Crystal record: Nb6AlSiC4 (P-6m2)

The starting structure is that of Ti3AlC2 (P6_3/mmc), with Ti replaced by Nb and half of the Al replaced by Si in one ordered arrangement.

How was it computed?
PBEsol: plane-wave DFT, gave the structure
PET-MAD-S 1.6: machine-learned potential, relaxed for itself

Computing times, on virtual CPUs of a shared Intel Xeon (Granite Rapids) server
Method | k-points | One run
PBEsol | 13×13×2 | 86 s on 1 CPU
r2SCAN | 13×13×2 | 50 s on 1 CPU
PET-MAD-S 1.6 | n/a | under 1 s on 1 CPU
One run is the wall time to compute the 12-atom cell from scratch, at fixed geometry with those k-points, plus any analysis of its bands, orbitals and charges, which differs between methods.

The density of states is a broadened average over interpolated bands, and can be 20% or more from the value at the Fermi level itself. The formation energy's elemental references include diamond-cubic C. The k-mesh alone can make changes of about 3% in the density of states, so its trend here is hardly resolved.

What does the calculation predict?
Property | Method and value
Formation energy (eV/atom) | PBEsol gives −0.634, PET-MAD-S 1.6 gives −0.653
Volume per atom (Å³) | PBEsol gives 12.97, PET-MAD-S 1.6 gives 13.30
Bulk modulus (GPa) | PBEsol gives 229, PET-MAD-S 1.6 gives 202
Density of states within 0.4 eV of E_F (states/eV per atom) | PBEsol gives 0.37

It has no band gap in PBEsol, and the states at the Fermi level are mainly Nb d.

What is known of its stability?
At 0 K, PBEsol finds no imaginary vibration at the zone centre, though PET-MAD-S 1.6 finds it unstable, with imaginary vibration in a supercell of 48 atoms (down to 86i cm⁻¹).

Where are the atoms?
The crystal is hexagonal (P-6m2). Its primitive cell in extended XYZ format, in Å:
12
Lattice="1.5531 2.69 0 1.5531 -2.69 0 0 0 -18.6202" pbc="T T T"
C 1.553 -0.897 -3.449
C 1.553 0.897 -12.549
C 1.553 -0.897 -15.171
C 1.553 0.897 -6.071
Al 0 0 0
Si 0 0 -9.31
Nb 1.553 0.897 -2.237
Nb 1.553 -0.897 -11.3
Nb 1.553 -0.897 -7.32
Nb 1.553 0.897 -16.383
Nb 0 0 -4.75
Nb 0 0 -13.87